Computed properties of HfZrTiN2 (R3m)

This crystal was derived from HfZrNbN2 (R3m; itself made from Hf3N2 by substitution) by replacing Nb by Ti.

Our DFT code relaxed the cell in r2SCAN, with our DFT code's soft PAW datasets, plane waves to 500 eV, Gaussian smearing of 0.1 eV. A copy was also relaxed with the hybrid HSE06 (our DFT code).

Computing times, on virtual CPUs of a shared AMD EPYC server
Method | k-points | One run
r2SCAN (our DFT code) | 14×14×14 | 1.7 min on 1 CPU
MS0 (VASP) | 14×14×14 | not given
r2SCAN+SOC (our DFT code) | 14×14×14 | 2 min on 2 CPUs
HSE06 (our DFT code) | 11×11×11 | 42 s on 8 CPUs
HSEsol (our DFT code) | 11×11×11 | 41 s on 8 CPUs
PBEsol+DMFT (w2dynamics) | 14×14×14 | not given
One run is the wall time to compute the 5-atom cell from scratch, at fixed geometry with those k-points, plus any analysis of its bands, orbitals and charges, which differs between methods. DMFT's k-points and times are for primitive cells, which can have fewer atoms, and one run covers its bands and all the iterations of its loop.

The plasma energy is the unscreened one, from the bands' slopes on the Fermi surface, which was sampled on a fine grid of its own, and not on the k-mesh. It is not the plasmon's energy, which is shifted by transitions between bands. Among metals that have been measured, Drude fits to optical data mostly come within 10% of such values for simple and noble metals. They are up to about 40% lower for transition metals and their compounds, and lower still for strongly correlated ones. The mean over directions is a root mean square. Spin-orbit coupling can matter with Hf: in tests on metals with 5d elements, it lowered the plasma energy by 5% typically and 17% at most. The resistivity is only the part that phonons cause in a perfect, ordered crystal, by the Boltzmann equation with harmonic phonons and no thermal expansion. In tests, half of 74 compounds measured 1.1 to 2 times r2SCAN's value, or 1.2 to 2.1 times PBEsol's, in part from their defects. A quarter measured more, carbides often several times as much, and a few about a third less than was computed. Spin-orbit coupling is left out, and can matter with Hf: in tests with Ta, W, Re, Ir and Pt, leaving it out put the resistivity 4 to 36% low. The mean over directions is the inverse of the mean conductivity, and is near a polycrystal's value. HSE06 tends to make a metal's bands too wide and its moments too large, so a GGA is often nearer to measurement.

{"space_group": "R3m (No. 160, hexagonal axes)", "abc_angstrom": [3.171, 3.171, 22.77], "angles": [90, 90, 120], "sites": [["N", "3a", 0, 0, 0.6085], ["N", "3a", 0, 0, 0.3944], ["Zr", "3a", 0, 0, 0.0017], ["Ti", "3a", 0, 0, 0.7771], ["Hf", "3a", 0, 0, 0.2183]]}

At 0 K, r2SCAN finds no imaginary vibration in a supercell of 625 atoms.

Method | Formation energy (eV/atom) | Volume per atom (Å³) | Resistivity from phonons at 300 K (mean over directions), in μΩ cm | Drude plasma energy (mean over directions), in eV
r2SCAN | −1.603 | 13.22 | 38.7 | 3.22
HSE06 | −1.532 | 13.08 | n/a | n/a

It has no band gap in r2SCAN, and the states at the Fermi level are mainly Ti d and Hf d. It has none in HSE06 or HSEsol either. PBEsol in our DFT code disagrees on the resistivity from phonons at 300 K (mean over directions), giving 50.3 μΩ cm. Dynamical mean-field theory (PBEsol+DMFT in w2dynamics; U = 4.6 eV and J = 0.57 eV on Ti d; a static U of 6 eV on N p) describes the paramagnet at 600 K. Such results depend on U and J, and some true Mott insulators stay metals. The paramagnet is a Fermi liquid. It has a mass enhancement of 1.1 and no large unscreened d moment.